Relaxed structures: Cd5HgTe6

One point defect at a time was put into Cd5HgTe6: Cd vacancy (site 1 of 3); Te vacancy (site 3 of 4). The perfect cell has 24 atoms. Its lattice was held, and the atoms relaxed.

A neutral Cd vacancy (site 1 of 3) in Cd5HgTe6 (R3), 24-atom cell, spin-polarized, relaxed in r2SCAN:
23
Lattice="8.0234 0 0 4.0117 6.9485 0 -4.0117 -2.3162 15.2064" pbc="T T T"
Cd 5.346 0.012 0.015
Cd 5.341 4.639 0.044
Te 1.346 2.317 2.843
Te 5.349 0.007 2.878
Te 5.344 4.633 2.897
Cd 0.003 0.016 3.924
Cd 8.032 4.628 3.917
Hg 4.013 2.313 3.986
Te 0.072 0.137 6.733
Te 8.099 4.492 6.725
Te 3.838 2.313 6.765
Cd 5.349 -0.016 7.495
Cd 5.353 4.64 7.487
Te 1.349 2.305 10.215
Te 5.345 0.003 10.421
Te 5.349 4.632 10.415
Cd 0.038 0.066 11.344
Hg 8.083 4.526 11.323
Cd 3.934 2.321 11.361
Te 0.006 0.016 14.224
Te 3.997 2.327 14.238
Te 8.023 4.628 14.225
Cd 5.35 0.003 15.2

A neutral Cd vacancy (site 1 of 3) in Cd5HgTe6 (R3), 24-atom cell, spin-polarized, relaxed in PBEsol (doubtful):
23
Lattice="7.9404 0 0 3.9702 6.8766 0 -3.9702 -2.2922 15.0442" pbc="T T T"
Cd 5.283 0.017 0.016
Cd 5.282 4.597 0.055
Te 1.334 2.289 2.81
Te 5.292 0.004 2.852
Te 5.288 4.578 2.879
Cd 0.003 0.012 3.902
Cd 7.953 4.573 3.894
Hg 3.968 2.28 3.963
Te 0.094 0.167 6.681
Te 3.758 2.287 6.715
Te 8.036 4.414 6.673
Cd 5.298 -0.013 7.425
Cd 5.3 4.588 7.416
Te 1.336 2.282 10.002
Te 5.291 -0.002 10.308
Te 5.299 4.582 10.301
Cd 0.058 0.092 11.208
Cd 3.864 2.295 11.224
Hg 8.019 4.447 11.212
Te 0.006 0.026 14.058
Te 3.946 2.31 14.072
Te 7.935 4.586 14.071
Cd 5.293 0.015 15.031

A neutral Te vacancy (site 3 of 4) in Cd5HgTe6 (R3), 24-atom cell, relaxed in r2SCAN:
23
Lattice="8.0234 0 0 4.0117 6.9485 0 -4.0117 -2.3162 15.2064" pbc="T T T"
Cd 5.612 4.087 0.128
Cd 8.708 6.899 0.162
Te 1.29 2.263 2.646
Te 5.278 4.588 2.828
Te 5.299 -0.022 2.858
Cd -0.003 0.026 3.822
Cd 7.985 4.551 3.765
Hg 3.881 2.278 3.928
Te -0.014 0.029 6.638
Te 7.99 4.629 6.564
Te 3.951 2.337 6.715
Cd 5.315 -0.032 7.636
Cd 5.359 4.667 7.699
Cd 1.253 2.378 7.752
Te 5.278 -0.063 10.445
Te 5.6 4.705 10.493
Te 1.225 2.593 10.559
Cd 0.037 0.057 10.855
Cd 4.011 2.423 10.857
Hg 4.472 -1.943 13.053
Te 0.011 -0.054 13.978
Te 3.988 2.277 13.993
Cd 5.394 0.024 15.001

A neutral Te vacancy (site 3 of 4) in Cd5HgTe6 (R3), 24-atom cell, relaxed in PBEsol:
23
Lattice="7.9404 0 0 3.9702 6.8766 0 -3.9702 -2.2922 15.0442" pbc="T T T"
Cd 4.691 0.008 0.167
Te 1.228 2.255 2.62
Te 5.166 4.599 2.669
Te 5.224 0.014 2.859
Cd 7.822 4.541 3.669
Cd -0.009 0.015 3.819
Hg 3.814 2.315 3.83
Te 7.832 4.58 6.474
Te -0.076 0.037 6.625
Te 3.871 2.302 6.635
Cd 5.186 -0.064 7.606
Cd 5.231 4.605 7.627
Cd 1.207 2.383 7.66
Te 5.203 -0.181 10.437
Te 5.589 4.598 10.383
Te 1.238 2.5 10.489
Cd 0.037 -0.034 10.842
Cd 4.021 2.345 10.856
Hg 0.886 4.584 12.888
Te 0.064 0.031 13.839
Te 4.034 2.257 13.862
Cd -2.567 -0.057 14.827
Cd 1.426 2.267 14.896
